Relaxed structures: CuO

Films of CuO with (101) faces were cut to different thicknesses. Each has the bulk's composition, and bare surfaces. The in-plane lattice was held at the bulk's, and all atoms relaxed.

The (101) surface of CuO (P42/mmc), 5.0 Å film, relaxed in PBEsol (VASP):
8
Lattice="5.8668 0 0 0 2.8981 0 0 0 16.7798" pbc="T T F"
O 2.528 0 6.647
Cu 1.391 1.449 7.008
Cu 4.221 0 7.293
O 0.199 0 7.372
O 4.095 0 9.408
Cu 0.073 0 9.486
Cu 2.904 1.449 9.771
O 1.766 0 10.133
